Orthorhombic CaNbO3 from first principles

This crystal was derived from SrNbO3 (Imma) by replacing Sr by Ca.

Method
The geometry is from r2SCAN (our DFT code, 500 eV cutoff) under symmetry constraints. Single-point runs followed with the hybrid HSE06 (our DFT code). Values from PBEsol (our DFT code) and the machine-learned potential MACE-MPA-0 follow a separate relaxation.

Computing times, on virtual CPUs of a shared AMD EPYC server
Method | k-points | One run
r2SCAN (our DFT code) | 8×8×8 | 51 s on 1 CPU
PBEsol (our DFT code) | 8×8×8 | 30 s on 1 CPU
rSCAN (VASP) | 8×8×8 | not given
TM (VASP) | 8×8×8 | not given
HSE06 (our DFT code) | 8×8×8 | 66 s on 8 CPUs
HISS (our DFT code) | 8×8×8 | 67 s on 8 CPUs
MACE-MPA-0 | n/a | under 1 s on 1 CPU
PBEsol+DMFT (w2dynamics) | 8×8×8 | not given
One run is the wall time to compute the 10-atom cell from scratch, at fixed geometry with those k-points, plus any analysis of its bands, orbitals and charges, which differs between methods. DMFT's k-points and times are for primitive cells, which can have fewer atoms, and one run covers its bands and all the iterations of its loop.

HSE06 tends to make a metal's bands too wide and its moments too large, so a GGA is often nearer to measurement. The density of states is a broadened average over interpolated bands, and can be 20% or more from the value at the Fermi level itself.

Structure
Orthorhombic, Imma (No. 74), with a = 5.619 Å, b = 7.840 Å, c = 5.604 Å
O 4e (0, 3/4, 0.095), 8g (1/4, 0.052, 1/4)
Ca 4e (0, 1/4, 0.481)
Nb 4a (0, 0, 0)

Properties
Formation energy (eV/atom): r2SCAN gives −3.042, PBEsol gives −2.882, MACE-MPA-0 gives −2.894
Volume per atom (Å³): r2SCAN gives 12.34, PBEsol gives 12.18, MACE-MPA-0 gives 12.73
Bulk modulus (GPa): PBEsol gives 181, MACE-MPA-0 gives 182
Density of states within 0.4 eV of E_F (states/eV per atom): r2SCAN gives 0.34, HSE06 gives 0.27, PBEsol gives 0.33
Shear modulus (GPa): PBEsol gives 74, MACE-MPA-0 gives 67
Debye temperature from elasticity (K): PBEsol gives 562, MACE-MPA-0 gives 540

It has no band gap in r2SCAN, and the states at the Fermi level are mainly Nb d. It has none in HSE06 or HISS either. Dynamical mean-field theory (PBEsol+DMFT in w2dynamics; U = 3.1 eV and J = 0.48 eV on Nb d; a static U of 8 eV on O p) describes the paramagnet at 600 K. Such results depend on U and J, and some true Mott insulators stay metals. The paramagnet is a Fermi liquid. It has a mass enhancement of 1.3 and no large unscreened d moment.

Stability
At 0 K, PBEsol finds an imaginary vibration in a supercell of 80 atoms, which may only come from too few k-points, though PBEsol in the program VASP finds no imaginary vibration at the zone centre.